Relaxed structures: MnSe

Biaxial strain was applied to MnSe in the (11-20) plane. Positive strain is tensile. The atoms and the rest of the lattice relaxed, so that the only stress is the imposed one.

MnSe (R-3m), spin-polarized, relaxed in PBEsol (our DFT code):
{"group": "R-3m", "cell": {"a": 3.75, "c": 9.141}, "sites": [["Mn", "3a", 0, 0, 0], ["Se", "3b", 0, 0, 0.5]]}

MnSe (R-3m), spin-polarized, relaxed in r2SCAN (our DFT code):
{"group": "R-3m", "cell": {"a": 3.837, "c": 9.376}, "sites": [["Mn", "3a", 0, 0, 0], ["Se", "3b", 0, 0, 0.5]]}

MnSe (R-3m), spin-polarized, relaxed in LDA (CP2K):
{"group": "R-3m", "cell": {"a": 3.715, "c": 9.067}, "sites": [["Mn", "3a", 0, 0, 0], ["Se", "3b", 0, 0, 0.5]]}

MnSe (R-3m), -2% biaxial strain in the (11-20) plane, spin-polarized, relaxed in PBEsol (our DFT code):
{"group": "C2/m", "cell": {"a": 6.338, "b": 3.812, "c": 3.663, "beta": 125.04}, "sites": [["Mn", "2a", 0, 0, 0], ["Se", "2d", 0, 0.5, 0.5]]}

MnSe (R-3m), -1% biaxial strain in the (11-20) plane, spin-polarized, relaxed in PBEsol (our DFT code):
{"group": "C2/m", "cell": {"a": 6.402, "b": 3.78, "c": 3.701, "beta": 125.04}, "sites": [["Mn", "2a", 0, 0, 0], ["Se", "2d", 0, 0.5, 0.5]]}

MnSe (R-3m), +1% biaxial strain in the (11-20) plane, spin-polarized, relaxed in PBEsol (our DFT code):
{"group": "C2/m", "cell": {"a": 6.532, "b": 3.722, "c": 3.775, "beta": 125.04}, "sites": [["Mn", "2a", 0, 0, 0], ["Se", "2d", 0, 0.5, 0.5]]}

MnSe (R-3m), +2% biaxial strain in the (11-20) plane, spin-polarized, relaxed in PBEsol (our DFT code):
{"group": "C2/m", "cell": {"a": 6.596, "b": 3.695, "c": 3.813, "beta": 125.04}, "sites": [["Mn", "2a", 0, 0, 0], ["Se", "2d", 0, 0.5, 0.5]]}

MnSe (R-3m), +2% biaxial strain in the (11-20) plane, spin-polarized, relaxed in r2SCAN (our DFT code):
{"group": "C2/m", "cell": {"a": 6.765, "b": 3.786, "c": 3.908, "beta": 125.16}, "sites": [["Mn", "2a", 0, 0, 0], ["Se", "2d", 0, 0.5, 0.5]]}

MnSe (R-3m), +2% biaxial strain in the (11-20) plane, spin-polarized, relaxed in LDA (CP2K):
{"group": "C2/m", "cell": {"a": 6.542, "b": 3.662, "c": 3.78, "beta": 125.1}, "sites": [["Mn", "2a", 0, 0, 0], ["Se", "2d", 0, 0.5, 0.5]]}

MnSe (R-3m), +2% biaxial strain in the (11-20) plane, other dimensions held, spin-polarized, relaxed in PBEsol (our DFT code):
{"group": "C2/m", "cell": {"a": 6.596, "b": 3.75, "c": 3.813, "beta": 125.04}, "sites": [["Mn", "2a", 0, 0, 0], ["Se", "2d", 0, 0.5, 0.5]]}
